Relaxed structures: Ta5Nb5C2N3

The amount of W in Ta5Nb5C2N3 was varied, by putting it in place of one Ta atom (site 1 of 5) in cells of 45 and 15 atoms. In each cell the atoms and the lattice relaxed.

W substituting for Ta (site 1 of 5) in Ta5Nb5C2N3 (P3m1), 6.67% W, relaxed in r2SCAN:
{"group": "P31m", "cell": {"a": 5.392, "c": 24.38}, "sites": [["C", "3c", 0, 0.6666, 0.3007], ["C", "3c", 0, 0.6672, 0.9011], ["N", "3c", 0, 0.6659, 0.0971], ["N", "3c", 0, 0.6665, 0.5013], ["N", "3c", 0, 0.6677, 0.7001], ["Nb", "1a", 0, 0, 0.1482], ["Nb", "1a", 0, 0, 0.5514], ["Nb", "2b", "1/3", "2/3", 0.1478], ["Nb", "2b", "1/3", "2/3", 0.5514], ["Nb", "3c", 0, 0.3333, 0.4514], ["Nb", "3c", 0, 0.3333, 0.2491], ["Nb", "3c", 0, 0.3339, 0.8497], ["Ta", "1a", 0, 0, 0.3512], ["Ta", "1a", 0, 0, 0.7507], ["Ta", "2b", "1/3", "2/3", 0.3513], ["Ta", "2b", "1/3", "2/3", 0.7499], ["Ta", "2b", "1/3", "2/3", 0.9514], ["Ta", "3c", 0, 0.3317, 0.0481], ["Ta", "3c", 0, 0.3331, 0.6499], ["W", "1a", 0, 0, 0.9492]]}

W substituting for Ta (site 1 of 5) in Ta5Nb5C2N3 (P3m1), 6.67% W, relaxed in PBEsol:
{"group": "P31m", "cell": {"a": 5.375, "c": 24.16}, "sites": [["C", "3c", 0, 0.6666, 0.3007], ["C", "3c", 0, 0.6674, 0.9008], ["N", "3c", 0, 0.6657, 0.0977], ["N", "3c", 0, 0.6666, 0.5012], ["N", "3c", 0, 0.6673, 0.7], ["Nb", "1a", 0, 0, 0.1479], ["Nb", "1a", 0, 0, 0.5507], ["Nb", "2b", "1/3", "2/3", 0.1476], ["Nb", "2b", "1/3", "2/3", 0.5507], ["Nb", "3c", 0, 0.3333, 0.2493], ["Nb", "3c", 0, 0.3333, 0.4522], ["Nb", "3c", 0, 0.3338, 0.8497], ["Ta", "1a", 0, 0, 0.3513], ["Ta", "1a", 0, 0, 0.7499], ["Ta", "2b", "1/3", "2/3", 0.3513], ["Ta", "2b", "1/3", "2/3", 0.7494], ["Ta", "2b", "1/3", "2/3", 0.9511], ["Ta", "3c", 0, 0.3318, 0.0487], ["Ta", "3c", 0, 0.3331, 0.6501], ["W", "1a", 0, 0, 0.949]]}

W substituting for Ta (site 1 of 5) in Ta5Nb5C2N3 (P3m1), 6.67% W, relaxed in HSE06:
{"group": "P31m", "cell": {"a": 5.378, "c": 24.25}, "sites": [["C", "3c", 0, 0.6667, 0.3005], ["C", "3c", 0, 0.6671, 0.9008], ["N", "3c", 0, 0.666, 0.0977], ["N", "3c", 0, 0.6665, 0.5012], ["N", "3c", 0, 0.6678, 0.6999], ["Nb", "1a", 0, 0, 0.1481], ["Nb", "1a", 0, 0, 0.5506], ["Nb", "2b", "1/3", "2/3", 0.1476], ["Nb", "2b", "1/3", "2/3", 0.5505], ["Nb", "3c", 0, 0.3333, 0.4522], ["Nb", "3c", 0, 0.3333, 0.2494], ["Nb", "3c", 0, 0.334, 0.8499], ["Ta", "1a", 0, 0, 0.3511], ["Ta", "1a", 0, 0, 0.7502], ["Ta", "2b", "1/3", "2/3", 0.3512], ["Ta", "2b", "1/3", "2/3", 0.7494], ["Ta", "2b", "1/3", "2/3", 0.9511], ["Ta", "3c", 0, 0.3319, 0.0489], ["Ta", "3c", 0, 0.3329, 0.65], ["W", "1a", 0, 0, 0.9487]]}

W substituting for Ta (site 1 of 5) in Ta5Nb5C2N3 (P3m1), 20% W, relaxed in r2SCAN:
15
Lattice="3.1107 0 0 -1.5553 2.6939 0 0 0 24.2549" pbc="T T T"
W 1.555 0.898 1.196
C 0 0 2.349
Nb 0 1.796 3.601
Ta 1.555 0.898 6.023
N 0 0 7.241
Ta 0 1.796 8.462
Nb 1.555 0.898 10.866
N 0 0 12.09
Nb 0 1.796 13.306
Ta 1.555 0.898 15.747
C 0 0 16.981
Nb 0 1.796 18.243
Nb 1.555 0.898 20.714
N 0 0 21.948
Ta 0 1.796 23.144

W substituting for Ta (site 1 of 5) in Ta5Nb5C2N3 (P3m1), 20% W, relaxed in PBEsol:
15
Lattice="3.0986 0 0 -1.5493 2.6835 0 0 0 24.0637" pbc="T T T"
W 1.549 0.895 1.192
C 0 0 2.337
Nb 0 1.789 3.573
Ta 1.549 0.895 5.987
N 0 0 7.188
Ta 0 1.789 8.394
Nb 1.549 0.895 10.798
N 0 0 11.997
Nb 0 1.789 13.185
Ta 1.549 0.895 15.623
C 0 0 16.85
Nb 0 1.789 18.093
Nb 1.549 0.895 20.556
N 0 0 21.759
Ta 0 1.789 22.946

W substituting for Ta (site 1 of 5) in Ta5Nb5C2N3 (P3m1), 20% W, relaxed in HSE06:
15
Lattice="3.1032 0 0 -1.5516 2.6875 0 0 0 24.1094" pbc="T T T"
W 1.552 0.896 1.202
C 0 0 2.339
Nb 0 1.792 3.571
Ta 1.552 0.896 5.999
N 0 0 7.204
Ta 0 1.792 8.412
Nb 1.552 0.896 10.821
N 0 0 12.017
Nb 0 1.792 13.205
Ta 1.552 0.896 15.653
C 0 0 16.883
Nb 0 1.792 18.126
Nb 1.552 0.896 20.597
N 0 0 21.803
Ta 0 1.792 22.985
